Crystal record: La2Ru3Fe (R-3m)

La2Ru3Fe was modelled from La2Ru3Co (R-3m) by replacing Co by Fe.

We optimised the atoms and lattice with plane-wave PBEsol, keeping the symmetry. For comparison we relaxed it with the machine-learned potential SevenNet-l3i5 and r2SCAN.

Computing times, on virtual CPUs of a shared Intel Xeon server
Method | k-points | One run
PBEsol | 9×9×9 | 1.8 min on 2 CPUs
r2SCAN | 9×9×9 | 3 min on 2 CPUs
SevenNet-l3i5 | n/a | under 1 s on 1 CPU
PBEsol+DMFT (w2dynamics) | 8×8×8 | not given
One run is the wall time to compute the 6-atom cell from scratch, at fixed geometry with those k-points, plus any analysis of its bands, orbitals and charges, which differs between methods. DMFT's k-points and times are for primitive cells, which can have fewer atoms, and one run covers its bands and all the iterations of its loop.

The density of states is a broadened average over interpolated bands, and can be 20% or more from the value at the Fermi level itself. Bulk La2Ru3Fe was computed with parallel spins. At its relaxed geometry under PBEsol, the lower of two antiparallel starts ends about 30 meV per magnetic atom higher, and no other order was tried.

{"space_group": "R-3m (No. 166, hexagonal axes)", "abc_angstrom": [5.451, 5.451, 12.469], "angles": [90, 90, 120], "sites": [["Fe", "3a", 0, 0, 0], ["Ru", "9d", 0, 0.5, 0.5], ["La", "6c", 0, 0, 0.3759]]}

At 0 K, PBEsol finds no imaginary vibration at the zone centre, though SevenNet-l3i5 finds it unstable, with imaginary vibration at the zone centre (down to 95i cm⁻¹).

Property | Method and value
Formation energy (eV/atom) | PBEsol gives −0.059, SevenNet-l3i5 gives −0.089
Spin moment per atom (μB) | PBEsol gives 0.38, r2SCAN gives 0.67
Volume per atom (Å³) | PBEsol gives 17.83, SevenNet-l3i5 gives 18.75
Bulk modulus (GPa) | PBEsol gives 145
Density of states at E_F (states/eV per atom) | PBEsol gives 1.18, r2SCAN gives 0.94
Shear modulus (GPa) | PBEsol gives 15
Debye temperature from elasticity (K) | PBEsol gives 159
Highest phonon at Γ (cm⁻¹) | PBEsol gives 240, SevenNet-l3i5 gives 155

It has no band gap in PBEsol, and the states at the Fermi level are mainly Ru d and Fe d. Dynamical mean-field theory (PBEsol+DMFT in w2dynamics; U = 6.6 eV and J = 0.82 eV on Fe d; U = 4.7 eV and J = 0.62 eV on Ru d; no 4f states) describes the paramagnet at 600 K. Such results depend on U and J. The paramagnet is a bad metal, in which d electrons of Fe scatter too strongly to form quasiparticles, so it has no mass enhancement. It has unscreened d moments of up to 2.2 μB.